Computed properties of MoCdInF6 (P312)

This crystal was derived from MoZnInF6 (P312) by replacing Zn by Cd.

Structure relaxed by HSE06 in our DFT code. Also run on that structure: G0W0@r2SCAN (VASP). Relaxed separately: r2SCAN (our DFT code).

Computing times, on virtual CPUs of a shared AMD EPYC server
Method | k-points | One run
HSE06 (our DFT code) | 5×5×4 | 74 s on 4 CPUs
r2SCAN (our DFT code) | 5×5×4 | 63 s on 1 CPU
r2SCAN+rVV10 (our DFT code) | 5×5×4 | 36 s on 1 CPU
mBEEF (VASP) | 5×5×4 | not given
HISS (our DFT code) | 4×4×4 | 1.8 min on 2 CPUs
G0W0@r2SCAN (VASP) | 3×3×3 | not given
evGW0@r2SCAN (VASP) | 3×3×2 | not given
G0W0+BSE (VASP) | 5×5×4 | not given
PBEsol+DMFT (w2dynamics) | 6×6×6 | not given
One run is the wall time to compute the 9-atom cell from scratch, at fixed geometry with those k-points, plus any analysis of its bands, orbitals and charges, which differs between methods. Semilocal runs correct the energies, forces and stresses of HISS (our DFT code) for a coarse k-mesh, and a single run's time leaves them out. The time of a method with +BSE in its name includes its semilocal bands and screening, but not the run whose gap it borrows. DMFT's k-points and times are for primitive cells, which can have fewer atoms, and one run covers its bands and all the iterations of its loop.

The G0W0@r2SCAN k-mesh misses a band edge, which was reached by a step of 0.22 eV along the r2SCAN bands. Bulk MoCdInF6 was computed with parallel spins. At its relaxed geometry under PBEsol, the lower of two antiparallel starts ends within 15 meV per magnetic atom, so the true order is left open.

The crystal is trigonal (P312). Its primitive cell in POSCAR format:
MoCdInF6
1.0
5.8552 0 0
-2.9276 5.0707 0
0 0 5.7686
F Cd Mo In
6 1 1 1
Direct
0.3581 0.0477 0.1895
0.9523 0.3104 0.1895
0.6896 0.6419 0.1895
0.9523 0.6419 0.8105
0.6896 0.0477 0.8105
0.3581 0.3104 0.8105
0 0 0
0.6667 0.3333 0
0.3333 0.6667 0.5

Property | Method and value
Band gap (eV) | HSE06 gives 3.06, G0W0@r2SCAN gives 3.96, r2SCAN gives 1.97
Formation energy (eV/atom) | HSE06 gives −2.267, r2SCAN gives −2.333
Spin moment per atom (μB) | HSE06 gives 0.33, r2SCAN gives 0.33
Volume per atom (Å³) | HSE06 gives 19.03, r2SCAN gives 18.16

The self-consistent evGW0@r2SCAN in the program VASP gives a band gap of 4.30 eV. LDA in the program GPAW disagrees on the volume per atom, giving 16.28 Å³. PBEsol in our DFT code disagrees on the band gap, giving 0.95 eV. Dynamical mean-field theory (PBEsol+DMFT in w2dynamics; U = 3.7 eV and J = 0.53 eV on Mo d; a static U of 12 eV on F p) describes the paramagnet at 600 K. Such results depend on U and J, and a gap is typically 0.6 eV off. The paramagnet is an insulator, whose states are 55% Mo d just below the gap and 67% just above. It has a gap of about 3.4 eV and unscreened d moments of up to 2.9 μB. Excitons were added by the Bethe-Salpeter equation (G0W0+BSE, in VASP), on r2SCAN bands moved rigidly to the gap of G0W0@r2SCAN. In tests, such excitons' binding energies lay 10 to 90% above those of published calculations. The ions are held still. In a polar crystal their screening weakens the real binding, at times severalfold if it is well under 1 eV. In a magnet the binding energy is rough, and excitons that flip a spin are left out. Too narrow a borrowed gap puts the excitons too low by as much, and an index too high. In G0W0+BSE, the lowest direct exciton's binding energy is 3.20 eV and the lowest bright exciton's energy is 3.11 eV. The binding energy counts from the smallest direct gap, and that exciton is dark or weak.

At 0 K, HSE06 finds no imaginary vibration at the zone centre.